Crystal record: Bi2P2Te3 (R-3m)

This crystal was derived from Bi2P2Se3 (R-3m; itself made from Bi4Te3 by substitution) by replacing Se by Te.

How was it computed?
VASP relaxed the cell in PBEsol, with PBE PAW potentials (P, Te, Bi_d), a 450 eV cutoff, Gaussian smearing of 0.1 eV.

Computing times, on virtual CPUs of a shared server
Method | k-points | One run
PBEsol (VASP) | 12×12×12 | 3.2 min on 6 CPUs
r2SCAN (VASP) | 12×12×12 | 4.6 min on 6 CPUs
One run is the wall time to compute the 7-atom cell from scratch, at fixed geometry with those k-points, plus any analysis of its bands, orbitals and charges, which differs between methods.

The cell's proportions changed by 31% as it relaxed. A machine-learned potential finds that this structure, once disturbed, distorts and gains at least 15 meV per atom. The density of states is a broadened average over interpolated bands, and can be 20% or more from the value at the Fermi level itself. The orbitals' densities at the program's own Fermi level add up to more than the PBEsol density of states. Two such values in three are over 10% too low, and some by half. The formation energy's elemental references include orthorhombic P.

Where are the atoms?
Trigonal, R-3m (No. 166, hexagonal axes), with a = 4.098 Å, c = 38.936 Å
P 6c (0, 0, 0.2921)
Te 3a (0, 0, 0), 6c (0, 0, 0.4127)
Bi 6c (0, 0, 0.1420)

What is known of its stability?
In PBEsol it is unstable against its elements.

What does the calculation predict?
Formation energy (eV/atom): PBEsol gives 0.118
Volume per atom (Å³): PBEsol gives 26.97
Density of states at E_F (states/eV per atom): PBEsol gives 0.16

It has no band gap in PBEsol, and the states at the Fermi level are mainly Te p, Bi p and P p. Local-orbital RPBE in the program SIESTA has no result, as its relaxation didn't settle in 14 steps. The machine-learned potential PET-MAD-S 1.6 has no result, as it relaxes the crystal to another structure.